Relaxed structures: BaPt2P

One point defect at a time was put into BaPt2P: Pt-on-P antisite; Ba vacancy. The perfect cell has 32 atoms. Its lattice was held, and the atoms relaxed.

A neutral Pt-on-P antisite in BaPt2P (I41/amd), 32-atom cell, relaxed in r2SCAN:
32
Lattice="-5.2495 5.2495 0 5.2495 5.2495 0 -5.2495 0 -15.1914" pbc="T T T"
Pt -5.249 3.897 -13.334
Pt -5.25 6.565 -13.328
Pt -5.242 1.277 -13.017
Pt -5.245 9.185 -13.02
Ba -7.834 5.242 -11.394
Ba -2.644 5.241 -11.399
P -5.232 2.754 -11.341
P -5.232 7.714 -11.339
Pt -1.293 2.5 -9.478
Pt -3.908 2.745 -9.491
Pt -3.907 7.749 -9.49
Pt -1.293 7.994 -9.481
Ba 0.005 5.258 -7.66
P -2.607 2.638 -7.603
P -2.607 7.887 -7.603
Ba -5.239 5.254 -7.546
Pt -2.752 1.336 -5.72
Pt -2.506 3.95 -5.724
Pt -2.506 6.585 -5.717
Pt -2.752 9.199 -5.726
P -2.499 5.263 -3.864
P 2.46 5.262 -3.869
Ba -0.011 2.662 -3.811
Ba -0.01 7.852 -3.808
Pt -3.976 5.251 -2.189
Pt 3.931 5.256 -2.187
Pt -1.357 5.249 -1.871
Pt 1.311 5.25 -1.879
Ba 2.621 2.623 -0.007
P -0.018 5.235 -0.007
Pt 5.23 5.234 -0.008
Ba 2.615 7.866 -0.008

A neutral Ba vacancy in BaPt2P (I41/amd), 32-atom cell, relaxed in r2SCAN:
31
Lattice="-5.2495 5.2495 0 5.2495 5.2495 0 -5.2495 0 -15.1914" pbc="T T T"
P -5.2 5.258 -15.172
P -0.073 5.261 -15.174
Ba -2.637 2.567 -15.014
Ba -7.887 2.703 -15.012
Pt -5.379 1.329 -13.282
Pt -5.142 3.947 -13.267
Pt -5.146 6.578 -13.282
Pt -5.383 9.197 -13.271
P -5.265 2.626 -11.382
Ba -2.638 5.261 -11.382
P -5.262 7.879 -11.383
Pt -3.956 2.751 -9.489
Pt -1.325 2.753 -9.492
Pt -3.956 7.766 -9.488
Pt -1.324 7.767 -9.489
Ba -5.334 5.256 -7.752
Ba 0.053 5.255 -7.751
P -2.639 2.686 -7.593
P -2.64 7.813 -7.59
Pt -2.637 1.315 -5.744
Pt -2.64 9.193 -5.746
Pt -2.638 3.942 -5.647
Pt -2.636 6.566 -5.642
Ba -0.012 2.626 -3.786
P 2.612 5.256 -3.835
Ba -0.012 7.876 -3.786
P -2.635 5.253 -3.739
Pt 1.302 5.242 -1.927
Pt 3.926 5.242 -1.931
Pt -3.945 5.246 -1.829
Pt -1.325 5.243 -1.828

A neutral Ba vacancy in BaPt2P (I41/amd), 32-atom cell, relaxed in PBEsol:
31
Lattice="-5.2116 5.2116 0 5.2116 5.2116 0 -5.2116 0 -15.1226" pbc="T T T"
P -5.148 5.224 -15.106
P -0.092 5.223 -15.104
Ba -2.619 2.558 -14.957
Ba -7.832 2.684 -14.95
Pt -5.372 1.336 -13.24
Pt -5.067 3.929 -13.202
Pt -5.079 6.548 -13.241
Pt -5.382 9.141 -13.2
P -5.234 2.605 -11.331
Ba -2.619 5.238 -11.331
P -5.21 7.815 -11.331
Pt -3.925 2.774 -9.451
Pt -1.308 2.775 -9.451
Pt -3.928 7.683 -9.43
Pt -1.305 7.682 -9.43
Ba -5.285 5.218 -7.708
Ba 0.052 5.218 -7.707
P -2.617 2.676 -7.566
P -2.616 7.731 -7.548
Pt -2.617 1.311 -5.73
Pt -2.616 9.133 -5.738
Pt -2.617 3.918 -5.617
Pt -2.617 6.53 -5.578
Ba -0.018 2.599 -3.769
P 2.591 5.225 -3.831
Ba -0.011 7.812 -3.77
P -2.622 5.205 -3.708
Pt 1.282 5.177 -1.945
Pt 3.895 5.177 -1.939
Pt -3.924 5.185 -1.807
Pt -1.322 5.185 -1.805
